Relaxed structures: SrYAl4

Biaxial strain was applied to SrYAl4 in the (110) plane. Positive strain is tensile. The atoms and the rest of the lattice relaxed, so that the only stress is the imposed one.

SrYAl4 (F-43m), relaxed in LDA (VASP):
{"group": "F-43m", "cell": {"a": 7.913}, "sites": [["Al", "16e", 0.1245, 0.1245, 0.3755], ["Sr", "4a", 0, 0, 0], ["Y", "4d", 0.25, 0.25, 0.75]]}

SrYAl4 (F-43m), relaxed in r2SCAN+SOC (our DFT code):
{"group": "F-43m", "cell": {"a": 8.037}, "sites": [["Al", "16e", 0.1245, 0.1245, 0.3755], ["Sr", "4a", 0, 0, 0], ["Y", "4d", 0.25, 0.25, 0.75]]}

SrYAl4 (F-43m), relaxed in OFR2 (VASP):
{"group": "F-43m", "cell": {"a": 7.987}, "sites": [["Al", "16e", 0.1245, 0.1245, 0.6245], ["Sr", "4a", 0, 0, 0], ["Y", "4c", 0.25, 0.25, 0.25]]}

SrYAl4 (F-43m), relaxed in HSE06 (our DFT code):
{"group": "F-43m", "cell": {"a": 8.055}, "sites": [["Al", "16e", 0.1245, 0.1245, 0.3755], ["Sr", "4a", 0, 0, 0], ["Y", "4d", 0.25, 0.25, 0.75]]}

SrYAl4 (F-43m), relaxed in HSE12s+SOC (our DFT code):
{"group": "F-43m", "cell": {"a": 8.056}, "sites": [["Al", "16e", 0.1245, 0.1245, 0.6245], ["Sr", "4a", 0, 0, 0], ["Y", "4c", 0.25, 0.25, 0.25]]}

SrYAl4 (F-43m), -1% biaxial strain in the (110) plane, relaxed in r2SCAN (our DFT code):
{"group": "Imm2", "cell": {"a": 5.626, "b": 5.714, "c": 7.957}, "sites": [["Al", "4c", 0.2496, 0, 0.6241], ["Al", "4d", 0, 0.2491, 0.3756], ["Sr", "2a", 0, 0, 0.0005], ["Y", "2b", 0, 0.5, 0.75]]}

SrYAl4 (F-43m), -1% biaxial strain in the (110) plane, relaxed in PBEsol (our DFT code):
{"group": "Imm2", "cell": {"a": 5.586, "b": 5.673, "c": 7.9}, "sites": [["Al", "4c", 0.2496, 0, 0.3758], ["Al", "4d", 0, 0.2491, 0.6244], ["Sr", "2a", 0, 0, 0.9995], ["Y", "2b", 0, 0.5, 0.25]]}

SrYAl4 (F-43m), -1% biaxial strain in the (110) plane, relaxed in r2SCAN+SOC (our DFT code):
{"group": "Imm2", "cell": {"a": 5.626, "b": 5.714, "c": 7.957}, "sites": [["Al", "4c", 0.2496, 0, 0.6241], ["Al", "4d", 0, 0.2491, 0.3756], ["Sr", "2a", 0, 0, 0.0005], ["Y", "2b", 0, 0.5, 0.75]]}

SrYAl4 (F-43m), -1% biaxial strain in the (110) plane, relaxed in OFR2 (VASP):
{"group": "Imm2", "cell": {"a": 5.591, "b": 5.679, "c": 7.907}, "sites": [["Al", "4c", 0.2496, 0, 0.6241], ["Al", "4d", 0, 0.249, 0.3756], ["Sr", "2a", 0, 0, 0.0005], ["Y", "2b", 0, 0.5, 0.75]]}

SrYAl4 (F-43m), -1% biaxial strain in the (110) plane, relaxed in HSE06 (our DFT code):
{"group": "Imm2", "cell": {"a": 5.639, "b": 5.722, "c": 7.975}, "sites": [["Al", "4c", 0.2494, 0, 0.3759], ["Al", "4d", 0, 0.249, 0.6243], ["Sr", "2a", 0, 0, 0.9997], ["Y", "2b", 0, 0.5, 0.2498]]}

SrYAl4 (F-43m), -1% biaxial strain in the (110) plane, relaxed in HSE12s+SOC (our DFT code):
{"group": "Imm2", "cell": {"a": 5.64, "b": 5.722, "c": 7.976}, "sites": [["Al", "4c", 0.2495, 0, 0.6241], ["Al", "4d", 0, 0.249, 0.3756], ["Sr", "2a", 0, 0, 0.0003], ["Y", "2b", 0, 0.5, 0.7503]]}

SrYAl4 (F-43m), -1% biaxial strain in the (110) plane, relaxed in LDA (SIESTA):
{"group": "Imm2", "cell": {"a": 5.526, "b": 5.611, "c": 7.815}, "sites": [["Al", "4c", 0.2496, 0, 0.3758], ["Al", "4d", 0, 0.2491, 0.6244], ["Sr", "2a", 0, 0, 0.9995], ["Y", "2b", 0, 0.5, 0.25]]}

SrYAl4 (F-43m), -0.5% biaxial strain in the (110) plane, relaxed in r2SCAN (our DFT code):
{"group": "Imm2", "cell": {"a": 5.655, "b": 5.698, "c": 7.997}, "sites": [["Al", "4c", 0.2493, 0, 0.6243], ["Al", "4d", 0, 0.249, 0.3756], ["Sr", "2a", 0, 0, 0.0003], ["Y", "2b", 0, 0.5, 0.75]]}

SrYAl4 (F-43m), -0.5% biaxial strain in the (110) plane, relaxed in PBEsol (our DFT code):
{"group": "Imm2", "cell": {"a": 5.615, "b": 5.658, "c": 7.94}, "sites": [["Al", "4c", 0.2493, 0, 0.3757], ["Al", "4d", 0, 0.2491, 0.6245], ["Sr", "2a", 0, 0, 0.9998], ["Y", "2b", 0, 0.5, 0.25]]}

SrYAl4 (F-43m), -0.5% biaxial strain in the (110) plane, relaxed in r2SCAN+SOC (our DFT code):
{"group": "Imm2", "cell": {"a": 5.655, "b": 5.698, "c": 7.997}, "sites": [["Al", "4c", 0.2493, 0, 0.6243], ["Al", "4d", 0, 0.249, 0.3756], ["Sr", "2a", 0, 0, 0.0002], ["Y", "2b", 0, 0.5, 0.75]]}

SrYAl4 (F-43m), -0.5% biaxial strain in the (110) plane, relaxed in OFR2 (VASP):
{"group": "Imm2", "cell": {"a": 5.619, "b": 5.663, "c": 7.947}, "sites": [["Al", "4c", 0.2493, 0, 0.6243], ["Al", "4d", 0, 0.2489, 0.3756], ["Sr", "2a", 0, 0, 0.0002], ["Y", "2b", 0, 0.5, 0.75]]}

SrYAl4 (F-43m), -0.5% biaxial strain in the (110) plane, relaxed in HSE06 (our DFT code):
{"group": "Imm2", "cell": {"a": 5.668, "b": 5.709, "c": 8.015}, "sites": [["Al", "4c", 0.2492, 0, 0.6243], ["Al", "4d", 0, 0.2489, 0.3756], ["Sr", "2a", 0, 0, 0.0001], ["Y", "2b", 0, 0.5, 0.7501]]}

SrYAl4 (F-43m), -0.5% biaxial strain in the (110) plane, relaxed in HSE12s+SOC (our DFT code):
{"group": "Imm2", "cell": {"a": 5.668, "b": 5.709, "c": 8.016}, "sites": [["Al", "4c", 0.2492, 0, 0.6243], ["Al", "4d", 0, 0.249, 0.3756], ["Sr", "2a", 0, 0, 0.0001], ["Y", "2b", 0, 0.5, 0.7502]]}

SrYAl4 (F-43m), -0.5% biaxial strain in the (110) plane, relaxed in LDA (SIESTA):
{"group": "Imm2", "cell": {"a": 5.554, "b": 5.596, "c": 7.854}, "sites": [["Al", "4c", 0.2493, 0, 0.3757], ["Al", "4d", 0, 0.2491, 0.6245], ["Sr", "2a", 0, 0, 0.9998], ["Y", "2b", 0, 0.5, 0.25]]}

SrYAl4 (F-43m), +0.5% biaxial strain in the (110) plane, relaxed in r2SCAN (our DFT code):
{"group": "Imm2", "cell": {"a": 5.668, "b": 5.712, "c": 8.077}, "sites": [["Al", "4c", 0.249, 0, 0.6246], ["Al", "4d", 0, 0.2487, 0.3753], ["Sr", "2a", 0, 0, 0.0002], ["Y", "2b", 0, 0.5, 0.75]]}

SrYAl4 (F-43m), +0.5% biaxial strain in the (110) plane, relaxed in PBEsol (our DFT code):
{"group": "Imm2", "cell": {"a": 5.628, "b": 5.671, "c": 8.02}, "sites": [["Al", "4c", 0.249, 0, 0.6246], ["Al", "4d", 0, 0.2487, 0.3753], ["Sr", "2a", 0, 0, 0.0002], ["Y", "2b", 0, 0.5, 0.75]]}

SrYAl4 (F-43m), +0.5% biaxial strain in the (110) plane, relaxed in r2SCAN+SOC (our DFT code):
{"group": "Imm2", "cell": {"a": 5.668, "b": 5.712, "c": 8.077}, "sites": [["Al", "4c", 0.249, 0, 0.6246], ["Al", "4d", 0, 0.2487, 0.3753], ["Sr", "2a", 0, 0, 0.0002], ["Y", "2b", 0, 0.5, 0.7501]]}

SrYAl4 (F-43m), +0.5% biaxial strain in the (110) plane, relaxed in OFR2 (VASP):
{"group": "Imm2", "cell": {"a": 5.632, "b": 5.676, "c": 8.027}, "sites": [["Al", "4c", 0.2489, 0, 0.3754], ["Al", "4d", 0, 0.2485, 0.6247], ["Sr", "2a", 0, 0, 0.9998], ["Y", "2b", 0, 0.5, 0.2499]]}

SrYAl4 (F-43m), +0.5% biaxial strain in the (110) plane, relaxed in HSE06 (our DFT code):
{"group": "Imm2", "cell": {"a": 5.683, "b": 5.725, "c": 8.096}, "sites": [["Al", "4c", 0.2489, 0, 0.3755], ["Al", "4d", 0, 0.2486, 0.6246], ["Sr", "2a", 0, 0, 0.9999], ["Y", "2b", 0, 0.5, 0.2498]]}

SrYAl4 (F-43m), +0.5% biaxial strain in the (110) plane, relaxed in HSE12s+SOC (our DFT code):
{"group": "Imm2", "cell": {"a": 5.684, "b": 5.725, "c": 8.097}, "sites": [["Al", "4c", 0.2489, 0, 0.6245], ["Al", "4d", 0, 0.2486, 0.3753], ["Sr", "2a", 0, 0, 0.0001], ["Y", "2b", 0, 0.5, 0.7502]]}

SrYAl4 (F-43m), +0.5% biaxial strain in the (110) plane, relaxed in LDA (SIESTA):
{"group": "Imm2", "cell": {"a": 5.567, "b": 5.609, "c": 7.933}, "sites": [["Al", "4c", 0.249, 0, 0.6246], ["Al", "4d", 0, 0.2488, 0.3753], ["Sr", "2a", 0, 0, 0.0002], ["Y", "2b", 0, 0.5, 0.75]]}

SrYAl4 (F-43m), +1% biaxial strain in the (110) plane, relaxed in r2SCAN (our DFT code):
{"group": "Imm2", "cell": {"a": 5.653, "b": 5.74, "c": 8.118}, "sites": [["Al", "4c", 0.249, 0, 0.6247], ["Al", "4d", 0, 0.2483, 0.3751], ["Sr", "2a", 0, 0, 0.0004], ["Y", "2b", 0, 0.5, 0.7501]]}

SrYAl4 (F-43m), +1% biaxial strain in the (110) plane, relaxed in PBEsol (our DFT code):
{"group": "Imm2", "cell": {"a": 5.613, "b": 5.699, "c": 8.06}, "sites": [["Al", "4c", 0.249, 0, 0.3754], ["Al", "4d", 0, 0.2484, 0.6249], ["Sr", "2a", 0, 0, 0.9996], ["Y", "2b", 0, 0.5, 0.2499]]}

SrYAl4 (F-43m), +1% biaxial strain in the (110) plane, relaxed in LDA (VASP):
{"group": "Imm2", "cell": {"a": 5.565, "b": 5.651, "c": 7.992}, "sites": [["Al", "4c", 0.249, 0, 0.6247], ["Al", "4d", 0, 0.2484, 0.3751], ["Sr", "2a", 0, 0, 0.0005], ["Y", "2b", 0, 0.5, 0.7501]]}

SrYAl4 (F-43m), +1% biaxial strain in the (110) plane, relaxed in r2SCAN+SOC (our DFT code):
{"group": "Imm2", "cell": {"a": 5.653, "b": 5.74, "c": 8.118}, "sites": [["Al", "4c", 0.249, 0, 0.6247], ["Al", "4d", 0, 0.2483, 0.3751], ["Sr", "2a", 0, 0, 0.0004], ["Y", "2b", 0, 0.5, 0.7502]]}

SrYAl4 (F-43m), +1% biaxial strain in the (110) plane, relaxed in OFR2 (VASP):
{"group": "Imm2", "cell": {"a": 5.617, "b": 5.704, "c": 8.067}, "sites": [["Al", "4c", 0.2489, 0, 0.3753], ["Al", "4d", 0, 0.248, 0.6249], ["Sr", "2a", 0, 0, 0.9996], ["Y", "2b", 0, 0.5, 0.2498]]}

SrYAl4 (F-43m), +1% biaxial strain in the (110) plane, relaxed in HSE06 (our DFT code):
{"group": "Imm2", "cell": {"a": 5.67, "b": 5.753, "c": 8.136}, "sites": [["Al", "4c", 0.2488, 0, 0.6245], ["Al", "4d", 0, 0.2483, 0.3751], ["Sr", "2a", 0, 0, 0.0002], ["Y", "2b", 0, 0.5, 0.7505]]}

SrYAl4 (F-43m), +1% biaxial strain in the (110) plane, relaxed in HSE12s+SOC (our DFT code):
{"group": "Imm2", "cell": {"a": 5.672, "b": 5.754, "c": 8.137}, "sites": [["Al", "4c", 0.2489, 0, 0.6245], ["Al", "4d", 0, 0.2483, 0.3751], ["Sr", "2a", 0, 0, 0.0001], ["Y", "2b", 0, 0.5, 0.7505]]}

SrYAl4 (F-43m), +1% biaxial strain in the (110) plane, other dimensions held, relaxed in r2SCAN (our DFT code):
{"group": "Imm2", "cell": {"a": 5.683, "b": 5.74, "c": 8.118}, "sites": [["Al", "4c", 0.2489, 0, 0.6246], ["Al", "4d", 0, 0.2485, 0.3752], ["Sr", "2a", 0, 0, 0.0003], ["Y", "2b", 0, 0.5, 0.7501]]}

SrYAl4 (F-43m), +1% biaxial strain in the (110) plane, other dimensions held, relaxed in PBEsol (our DFT code):
{"group": "Imm2", "cell": {"a": 5.643, "b": 5.699, "c": 8.06}, "sites": [["Al", "4c", 0.249, 0, 0.3754], ["Al", "4d", 0, 0.2486, 0.6248], ["Sr", "2a", 0, 0, 0.9997], ["Y", "2b", 0, 0.5, 0.2499]]}

SrYAl4 (F-43m), +1% biaxial strain in the (110) plane, other dimensions held, relaxed in r2SCAN+SOC (our DFT code):
{"group": "Imm2", "cell": {"a": 5.683, "b": 5.74, "c": 8.118}, "sites": [["Al", "4c", 0.2489, 0, 0.6246], ["Al", "4d", 0, 0.2485, 0.3752], ["Sr", "2a", 0, 0, 0.0003], ["Y", "2b", 0, 0.5, 0.7501]]}

SrYAl4 (F-43m), +1% biaxial strain in the (110) plane, other dimensions held, relaxed in OFR2 (VASP):
{"group": "Imm2", "cell": {"a": 5.648, "b": 5.704, "c": 8.067}, "sites": [["Al", "4c", 0.2488, 0, 0.3754], ["Al", "4d", 0, 0.2483, 0.6248], ["Sr", "2a", 0, 0, 0.9998], ["Y", "2b", 0, 0.5, 0.2499]]}

SrYAl4 (F-43m), +1% biaxial strain in the (110) plane, other dimensions held, relaxed in HSE06 (our DFT code):
{"group": "Imm2", "cell": {"a": 5.696, "b": 5.753, "c": 8.136}, "sites": [["Al", "4c", 0.2488, 0, 0.6245], ["Al", "4d", 0, 0.2484, 0.3753], ["Sr", "2a", 0, 0, 0.0001], ["Y", "2b", 0, 0.5, 0.7503]]}

SrYAl4 (F-43m), +1% biaxial strain in the (110) plane, other dimensions held, relaxed in HSE12s+SOC (our DFT code):
{"group": "Imm2", "cell": {"a": 5.697, "b": 5.754, "c": 8.137}, "sites": [["Al", "4c", 0.2489, 0, 0.6245], ["Al", "4d", 0, 0.2485, 0.3753], ["Sr", "2a", 0, 0, 0.0001], ["Y", "2b", 0, 0.5, 0.7504]]}

SrYAl4 (F-43m), +1% biaxial strain in the (110) plane, other dimensions held, relaxed in LDA (SIESTA):
{"group": "Imm2", "cell": {"a": 5.582, "b": 5.637, "c": 7.972}, "sites": [["Al", "4c", 0.249, 0, 0.6246], ["Al", "4d", 0, 0.2486, 0.3752], ["Sr", "2a", 0, 0, 0.0003], ["Y", "2b", 0, 0.5, 0.7501]]}
